Computed properties of ScCo2Ag (P4/mmm)

This crystal was built from ScPt2Ag (P4/mmm) by replacing Pt by Co.

The geometry is from PBEsol (our DFT code, 420 eV cutoff) under symmetry constraints. Single-point runs followed with the hybrid HSE06 (VASP) and r2SCAN+SOC (VASP). Values from the machine-learned potential MACE-MPA-0 follow a separate relaxation.

Computing times, on virtual CPUs of a shared AMD EPYC server
Method | k-points | One run
PBEsol (our DFT code) | 10×10×10 | 43 s on 1 CPU
r2SCAN+SOC (VASP) | 10×10×10 | not given
r2SCAN (VASP) | 10×10×10 | not given
SCAN+rVV10 (VASP) | 10×10×10 | not given
HSE06 (VASP) | 8×8×8 | not given
HSE12s (VASP) | 8×8×8 | not given
RPA@PBEsol (VASP) | n/a | not given
MACE-MPA-0 | n/a | under 1 s on 1 CPU
PBEsol+DMFT (w2dynamics) | 16×16×16 | not given
One run is the wall time to compute the 4-atom cell from scratch, at fixed geometry with those k-points, plus any analysis of its bands, orbitals and charges, which differs between methods. HSE06 (VASP) takes its exact exchange from every second k-point along each axis. The RPA's time for a cell covers about twenty starts of its program, on the primitive cell and several k-meshes, which count as one run. DMFT's k-points and times are for primitive cells, which can have fewer atoms, and one run covers its bands and all the iterations of its loop.

HSE06 tends to make a metal's bands too wide and its moments too large, so a GGA is often nearer to measurement. The density of states is a broadened average over interpolated bands, and can be 20% or more from the value at the Fermi level itself. The spins were started parallel, and another order may lie lower. A review of the runs doubts the density of states and spin moment per atom from SCAN+rVV10 (VASP), as this method may have relaxed the cell to another structure than the given one.

{"space_group": "P4/mmm (No. 123)", "abc_angstrom": [3.871, 3.871, 3.675], "angles": [90, 90, 90], "sites": [["Sc", "1a", 0, 0, 0], ["Ag", "1c", 0.5, 0.5, 0], ["Co", "2e", 0, 0.5, 0.5]]}

Property | PBEsol | HSE06 | r2SCAN+SOC | MACE-MPA-0
Formation energy (eV/atom) | −0.003 | n/a | n/a | 0.026
Spin moment per atom (μB) | 0.43 | 0.51 | 0.44 | n/a
Volume per atom (Å³) | 13.76 | n/a | n/a | 14.54
Bulk modulus (GPa) | 149 | n/a | n/a | 129
Density of states at E_F (states/eV per atom) | 0.99 | 0.33 | 0.53 | n/a
Shear modulus (GPa) | 69 | n/a | n/a | 49

It has no band gap in PBEsol, and the states at the Fermi level are mainly Co d. It has none in HSE06 or HSE12s either. The hybrid HSE06 in our DFT code has no result, as it relaxes the parent to another structure. The hybrid HSE12s in our DFT code has no result, as it relaxes the parent to another structure. Dynamical mean-field theory (PBEsol+DMFT in w2dynamics; U = 7.3 eV and J = 0.88 eV on Co d) describes the paramagnet at 600 K. Such results depend on U and J. The paramagnet is a Fermi liquid. It has a mass enhancement of 2.2 and no large unscreened d moment.

At 0 K, PBEsol finds no imaginary vibration at the zone centre, though MACE-MPA-0 finds it unstable, with imaginary vibration in a supercell of 32 atoms (down to 66i cm⁻¹). The RPA's numerical error is about 5 meV per atom in a crystal with a clear gap and 15 in one without (40 in a magnetic metal), or at times three times that, so it doesn't resolve smaller differences. Its formation energies count from magnetic elements whose own energies can be 0.1 to 0.2 eV per atom off. In RPA@PBEsol (VASP), at the PBEsol geometry and so with some strain energy, this crystal's formation energy from the elements is 0.041 eV/atom.